Crystal record: GeZnO2 (P4mm)

This crystal was built from SnZnO2 (P4mm; itself made from SnO by substitution) by replacing Sn by Ge.

Method
The geometry is from rev-vdW-DF2 (VASP, 520 eV cutoff) under symmetry constraints. Single-point runs followed with the hybrid PBE0 (VASP).

Computing times, on virtual CPUs of a shared server
Method | k-points | One run
rev-vdW-DF2 (VASP) | 10×10×9 | not given
MS2 (GPAW) | 10×10×9 | 3.7 min on 4 CPUs
PBE0 (VASP) | 6×6×5 | not given
One run is the wall time to compute the 4-atom cell from scratch, at fixed geometry with those k-points, plus any analysis of its bands, orbitals and charges, which differs between methods.

A machine-learned potential finds that this structure, once disturbed, distorts and gains at least 265 meV per atom. The PBE0 k-mesh misses a band edge, which was reached by a step of 0.10 eV along the rev-vdW-DF2 bands.

Structure
The crystal is tetragonal (P4mm). Its primitive cell in POSCAR format:
GeZnO2
1.0
3.789 0 0
0 3.789 0
0 0 4.1947
O Zn Ge
2 1 1
Direct
0.5 0 0.0197
0 0.5 0.0197
0 0 0.1655
0.5 0.5 0.795

Zn has 4 O at 1.99 Å; Ge has 4 O at 2.12 Å.

Properties
Property | Method and value
Band gap (eV) | rev-vdW-DF2 gives 1.51, PBE0 gives 3.23
Formation energy (eV/atom) | rev-vdW-DF2 gives −1.144
Volume per atom (Å³) | rev-vdW-DF2 gives 15.06
Harmonic-mean electron mass (m_e) | rev-vdW-DF2 gives 0.878
Highest TO phonon at Γ (cm⁻¹) | rev-vdW-DF2 gives 561

In rev-vdW-DF2 the gap is indirect; the valence edge is mainly O p; the conduction edge is mainly O p and Ge p.

Stability
At 0 K, rev-vdW-DF2 finds it unstable against strain.